Relaxed structures: BiSb3Se2Te4

Films of BiSb3Se2Te4 with (010) faces were cut to different thicknesses. Each has the bulk's composition, and bare surfaces. Indices refer to the conventional cell of the ordered crystal (Cm). The in-plane lattice was held at the bulk's, and all atoms relaxed.

BiSb3Se2Te4 (Cm), relaxed in PBEsol (VASP):
{"group": "Cm", "cell": {"a": 20.074, "b": 4.206, "c": 7.275, "beta": 96.29}, "sites": [["Bi", "2a", 0.0987, 0, 0.6999], ["Sb", "2a", 0.0946, 0.5, 0.1916], ["Sb", "2a", 0.4028, 0.5, 0.2965], ["Sb", "2a", 0.4085, 0, 0.8148], ["Se", "2a", 0.0021, 0, 0.0006], ["Se", "2a", 0.1684, 0, 0.373], ["Te", "2a", 0.1892, 0.5, 0.9013], ["Te", "2a", 0.3149, 0, 0.1111], ["Te", "2a", 0.3223, 0.5, 0.6135], ["Te", "2a", 0.4986, 0, 0.4976]]}

The (010) surface of BiSb3Se2Te4 (Cm), 4.2 Å film, relaxed in PBEsol (VASP):
20
Lattice="7.275 0.007 0 -2.2176 19.9594 0 0 0 15.1059" pbc="T T F"
Te 3.685 0.189 5.549
Te -0.758 16.412 5.551
Sb 4.243 18.157 5.592
Sb 0.746 1.843 5.877
Te 5.822 3.668 6.322
Se 2.975 16.556 7.13
Te 0.93 13.347 7.337
Sb 3.32 11.767 7.364
Bi 0.668 18.025 7.369
Se -2.199 19.824 7.449
Sb 4.428 1.787 7.742
Bi 1.777 8.046 7.737
Se -1.09 9.844 7.657
Te 2.039 3.367 7.769
Se 4.084 6.576 7.975
Te 4.713 13.648 8.784
Sb -0.363 11.823 9.229
Sb 5.352 8.177 9.514
Te 0.351 6.433 9.555
Te 2.576 10.169 9.557

The (010) surface of BiSb3Se2Te4 (Cm), 6.3 Å film, relaxed in PBEsol (VASP):
30
Lattice="7.275 0.007 0 -2.2176 19.9594 0 0 0 17.2119" pbc="T T F"
Te 6.806 1.654 6.225
Te 0.976 13.452 6.384
Te -1.245 16.246 6.382
Te 3.45 0.128 6.485
Bi 1.239 8.408 6.479
Sb 3.44 12.17 6.457
Se 3.697 6.786 6.617
Sb 3.66 17.711 6.649
Se 6.075 10.089 6.652
Sb 2.029 2.475 7.128
Sb 5.061 1.587 8.606
Te 3.436 5.163 8.606
Te 0.182 6.73 8.606
Sb 5.058 8.54 8.606
Te 2.459 10.258 8.606
Sb -0.213 11.939 8.606
Te 4.653 13.67 8.606
Se 2.426 16.257 8.606
Bi 0.057 17.845 8.606
Se 4.51 19.296 8.606
Sb 2.029 2.475 10.084
Se 3.697 6.786 10.595
Se 6.075 10.089 10.56
Sb 3.66 17.711 10.563
Te 3.45 0.128 10.727
Bi 1.239 8.408 10.733
Sb 3.44 12.17 10.755
Te 0.976 13.452 10.827
Te -1.245 16.246 10.829
Te 6.806 1.654 10.987

The (010) surface of BiSb3Se2Te4 (Cm), 8.4 Å film, relaxed in PBEsol (VASP):
40
Lattice="7.275 0.007 0 -2.2176 19.9594 0 0 0 19.3178" pbc="T T F"
Te -0.87 17.042 4.58
Sb 4.165 18.688 5.179
Te 3.821 0.886 5.454
Sb 0.918 2.247 5.803
Te 6.174 4.274 6.603
Se 2.928 16.887 6.556
Bi 0.505 18.308 6.767
Te 1.035 12.703 6.983
Se 0.105 0.148 7.25
Sb 3.361 11.058 7.263
Sb 4.681 2.261 7.819
Te 2.155 3.688 7.838
Se 6.129 9.318 7.905
Bi 1.5 7.345 8.158
Se 3.984 6.202 8.53
Te 4.665 13.18 8.455
Te -0.872 16.215 8.828
Sb -0.288 11.521 9.125
Sb 4.034 17.96 9.272
Te 2.444 9.731 9.638
Te 1.335 19.711 9.68
Sb 5.143 7.98 10.045
Sb 0.821 1.541 10.193
Te 0.237 6.235 10.489
Se 2.875 16.181 10.788
Te 5.774 3.201 10.863
Bi 0.391 17.325 11.16
Se 5.02 19.298 11.413
Sb 3.572 12.241 11.499
Te 1.046 13.668 11.48
Sb 4.47 1.079 12.055
Se -1.004 10.128 12.068
Te 2.143 2.724 12.335
Bi 1.614 8.328 12.551
Te 5.065 14.254 12.715
Se 4.037 6.907 12.761
Sb -0.19 12.227 13.515
Te 2.712 10.865 13.864
Sb 5.274 8.709 14.139
Te 0.239 7.062 14.738
